Computed properties of Lu4ScAl5 (P4/mmm)

Lu4ScAl5 was modelled from La4ScIn5 (P4/mmm) by replacing La by Lu, then replacing In by Al.

Structure relaxed by r2SCAN in the program VASP. Relaxed separately: PBEsol (VASP) and the machine-learned potential PET-OMat-S.

Computing times, on virtual CPUs of a shared Intel Xeon server
Method | k-points | One run
r2SCAN (VASP) | 10×10×2 | 2.9 min on 6 CPUs
PBEsol (VASP) | 10×10×2 | 3.2 min on 4 CPUs
MS-B86bl (VASP) | 10×10×2 | 6.2 min on 4 CPUs
PET-OMat-S | n/a | under 1 s on 1 CPU
One run is the wall time to compute the 10-atom cell from scratch, at fixed geometry with those k-points, plus any analysis of its bands, orbitals and charges, which differs between methods.

The cell's proportions changed by 28% as it relaxed. The density of states is a broadened average over interpolated bands, and can be 20% or more from the value at the Fermi level itself.

data_Lu4ScAl5
_symmetry_space_group_name_H-M 'P4/mmm'
_symmetry_Int_Tables_number 123
_cell_length_a 3.475
_cell_length_b 3.475
_cell_length_c 17.342
_cell_angle_alpha 90
_cell_angle_beta 90
_cell_angle_gamma 90
loop_
_atom_site_label
_atom_site_fract_x
_atom_site_fract_y
_atom_site_fract_z
Sc1 0 0 0
Al1 0.5 0.5 0.5
Al2 0.5 0.5 0.0917
Al3 0.5 0.5 0.2963
Lu1 0 0 0.1948
Lu2 0 0 0.3981

At 0 K, PET-OMat-S finds no imaginary vibration in a supercell of 40 atoms.

Property | Method and value
Formation energy (eV/atom) | r2SCAN gives −0.434, PBEsol gives −0.405, PET-OMat-S gives −0.384
Volume per atom (Å³) | r2SCAN gives 20.95, PBEsol gives 20.47, PET-OMat-S gives 21.29
Bulk modulus (GPa) | PET-OMat-S gives 69
Density of states at E_F (states/eV per atom) | r2SCAN gives 0.38, PBEsol gives 0.42

It has no band gap in r2SCAN, and the states at the Fermi level are mainly Lu d and Sc d.